Relaxed structures: TiVO4

Films of TiVO4 were cut with (001) or (100) faces. Each has the bulk's composition, and bare surfaces. Indices refer to the conventional cell of the ordered crystal (Pmma). On the tetragonal axes of the simpler crystal in which Ti and V aren't told apart, (001) is of the type {001} and (100) is of the type {100}. The in-plane lattice was held at the bulk's, and all atoms relaxed.

The (001) surface of TiVO4 (Pmma), 9.4 Å film, spin-polarized, relaxed in r2SCAN:
12
Lattice="3.8177 0 0 0 3.649 0 0 0 20.8013" pbc="T T F"
O 2.863 0 6.362
Ti 0.954 0 6.837
O 0.954 1.825 7.268
O 0.954 0 8.845
V 0.954 1.825 9.271
O 2.863 1.825 9.669
O 0.954 1.825 11.132
V 2.863 1.825 11.53
O 2.863 0 11.956
O 2.863 1.825 13.533
Ti 2.863 0 13.964
O 0.954 0 14.44

The (001) surface of TiVO4 (Pmma), 9.4 Å film, spin-polarized, relaxed in PBEsol:
12
Lattice="3.7844 0 0 0 3.7038 0 0 0 20.8013" pbc="T T F"
O 2.838 0 6.481
Ti 0.946 0 6.961
O 0.946 1.852 7.353
O 0.946 0 8.907
V 0.946 1.852 9.283
O 2.838 1.852 9.63
O 0.946 1.852 11.172
V 2.838 1.852 11.518
O 2.838 0 11.894
O 2.838 1.852 13.448
Ti 2.838 0 13.84
O 0.946 0 14.32
